Relaxed structures: In2GaNAs2

In In2GaNAs2 at 4.5 GPa, every Ga atom was replaced by B or Al. Each began in the structure of In2GaNAs2, and the atoms and the lattice relaxed at 4.5 GPa within its symmetry.

In2GaNAs2 (P3m1), at 4.5 GPa, relaxed in LDA (VASP):
{"group": "P3m1", "cell": {"a": 3.802, "c": 9.785}, "sites": [["As", "1a", 0, 0, 0.0359], ["As", "1c", "2/3", "1/3", 0.6596], ["Ga", "1a", 0, 0, 0.2801], ["In", "1b", "1/3", "2/3", 0.5369], ["In", "1c", "2/3", "1/3", 0.9163], ["N", "1b", "1/3", "2/3", 0.3211]]}

In2GaNAs2 (P3m1), at 4.5 GPa, relaxed in r2SCAN+rVV10 (VASP):
{"group": "P3m1", "cell": {"a": 3.851, "c": 9.812}, "sites": [["As", "1a", 0, 0, 0.0347], ["As", "1c", "2/3", "1/3", 0.6593], ["Ga", "1a", 0, 0, 0.2787], ["In", "1b", "1/3", "2/3", 0.5386], ["In", "1c", "2/3", "1/3", 0.9173], ["N", "1b", "1/3", "2/3", 0.3214]]}

In2BNAs2 (P3m1), at 4.5 GPa, relaxed in PBE (Quantum ESPRESSO):
{"group": "P3m1", "cell": {"a": 3.785, "c": 9.571}, "sites": [["As", "1a", 0, 0, 0.0611], ["As", "1c", "2/3", "1/3", 0.6632], ["B", "1a", 0, 0, 0.2699], ["In", "1b", "1/3", "2/3", 0.5231], ["In", "1c", "2/3", "1/3", 0.9286], ["N", "1b", "1/3", "2/3", 0.3042]]}

In2BNAs2 (P3m1), at 4.5 GPa, relaxed in LDA (VASP):
{"group": "P3m1", "cell": {"a": 3.657, "c": 9.518}, "sites": [["As", "1a", 0, 0, 0.0638], ["As", "1c", "2/3", "1/3", 0.6646], ["B", "1a", 0, 0, 0.2717], ["In", "1b", "1/3", "2/3", 0.5206], ["In", "1c", "2/3", "1/3", 0.9262], ["N", "1b", "1/3", "2/3", 0.3032]]}

In2BNAs2 (P3m1), at 4.5 GPa, relaxed in r2SCAN+rVV10 (VASP):
{"group": "P3m1", "cell": {"a": 3.769, "c": 9.424}, "sites": [["As", "1a", 0, 0, 0.0584], ["As", "1c", "2/3", "1/3", 0.663], ["B", "1a", 0, 0, 0.2681], ["In", "1b", "1/3", "2/3", 0.5264], ["In", "1c", "2/3", "1/3", 0.9289], ["N", "1b", "1/3", "2/3", 0.3052]]}

In2AlNAs2 (P3m1), at 4.5 GPa, relaxed in PBE (Quantum ESPRESSO):
{"group": "P3m1", "cell": {"a": 3.835, "c": 9.985}, "sites": [["Al", "1a", 0, 0, 0.2812], ["As", "1a", 0, 0, 0.0382], ["As", "1c", "2/3", "1/3", 0.6598], ["In", "1b", "1/3", "2/3", 0.5356], ["In", "1c", "2/3", "1/3", 0.9167], ["N", "1b", "1/3", "2/3", 0.3186]]}

In2AlNAs2 (P3m1), at 4.5 GPa, relaxed in LDA (VASP):
{"group": "P3m1", "cell": {"a": 3.754, "c": 9.832}, "sites": [["Al", "1a", 0, 0, 0.2818], ["As", "1a", 0, 0, 0.0384], ["As", "1c", "2/3", "1/3", 0.6603], ["In", "1b", "1/3", "2/3", 0.5355], ["In", "1c", "2/3", "1/3", 0.9157], ["N", "1b", "1/3", "2/3", 0.3183]]}

In2AlNAs2 (P3m1), at 4.5 GPa, relaxed in r2SCAN+rVV10 (VASP):
{"group": "P3m1", "cell": {"a": 3.797, "c": 9.868}, "sites": [["Al", "1a", 0, 0, 0.2798], ["As", "1a", 0, 0, 0.0376], ["As", "1c", "2/3", "1/3", 0.6602], ["In", "1b", "1/3", "2/3", 0.5371], ["In", "1c", "2/3", "1/3", 0.9167], ["N", "1b", "1/3", "2/3", 0.3187]]}
